Relaxed structures: CdPb2Se2Te

In CdPb2Se2Te, every Pb atom was replaced by Zn, Sn or Hg. Each began in the structure of CdPb2Se2Te, and the atoms and the lattice relaxed within its symmetry.

CdPb2Se2Te (Imm2), unstable to distortion according to a learned potential, relaxed in PBEsol (VASP):
{"group": "Imm2", "cell": {"a": 4.258, "b": 6.21, "c": 12.767}, "sites": [["Cd", "2a", 0, 0, 0.6775], ["Pb", "2a", 0, 0, 0.3239], ["Pb", "2a", 0, 0, 0.9983], ["Se", "2b", 0, 0.5, 0.3203], ["Se", "2b", 0, 0.5, 0.6636], ["Te", "2b", 0, 0.5, 0.0165]]}

CdHg2Se2Te (Imm2), held on the lattice of CdPb2Se2Te, relaxed in PBEsol (VASP):
{"group": "Imm2", "cell": {"a": 4.259, "b": 6.215, "c": 12.75}, "sites": [["Cd", "2a", 0, 0, 0.6827], ["Hg", "2a", 0, 0, 0.007], ["Hg", "2a", 0, 0, 0.3203], ["Se", "2b", 0, 0.5, 0.3218], ["Se", "2b", 0, 0.5, 0.6699], ["Te", "2b", 0, 0.5, 0.9984]]}
